Relaxed structures: Os4Cd3Si3

In Os4Cd3Si3, every Cd atom was replaced by Li or Hg. Each began in the structure of Os4Cd3Si3, and the atoms and the lattice relaxed within its symmetry.

Os4Cd3Si3 (C2/m), relaxed in PBEsol (GPAW):
{"group": "C2/m", "cell": {"a": 14.296, "b": 2.984, "c": 7.127, "beta": 102.3}, "sites": [["Cd", "2c", 0, 0, 0.5], ["Cd", "4i", 0.19, 0, 0.587], ["Os", "4i", 0.0994, 0.5, 0.242], ["Os", "4i", 0.1146, 0.5, 0.8581], ["Si", "2a", 0, 0, 0], ["Si", "4i", 0.2047, 0, 0.1027]]}

Os4Cd3Si3 (C2/m), relaxed in LDA (SIESTA):
{"group": "C2/m", "cell": {"a": 14.258, "b": 2.972, "c": 7.068, "beta": 102.47}, "sites": [["Cd", "2c", 0, 0, 0.5], ["Cd", "4i", 0.1902, 0, 0.5868], ["Os", "4i", 0.0995, 0.5, 0.2428], ["Os", "4i", 0.1143, 0.5, 0.8567], ["Si", "2a", 0, 0, 0], ["Si", "4i", 0.2048, 0, 0.1027]]}

Os4Li3Si3 (C2/m), relaxed in LDA (SIESTA):
{"group": "C2/m", "cell": {"a": 14.061, "b": 3.058, "c": 5.606, "beta": 100.3}, "sites": [["Li", "2c", 0, 0, 0.5], ["Li", "4i", 0.209, 0, 0.5771], ["Os", "4i", 0.0944, 0.5, 0.2994], ["Os", "4i", 0.1183, 0.5, 0.7995], ["Si", "2a", 0, 0, 0], ["Si", "4i", 0.198, 0, 0.1141]]}

Os4Hg3Si3 (C2/m), relaxed in LDA (SIESTA):
{"group": "C2/m", "cell": {"a": 13.962, "b": 2.871, "c": 8.919, "beta": 112.16}, "sites": [["Hg", "2c", 0, 0, 0.5], ["Hg", "4i", 0.173, 0, 0.3779], ["Os", "4i", 0.0225, 0.5, 0.7845], ["Os", "4i", 0.1529, 0.5, 0.0999], ["Si", "2a", 0, 0, 0], ["Si", "4i", 0.174, 0, 0.8832]]}
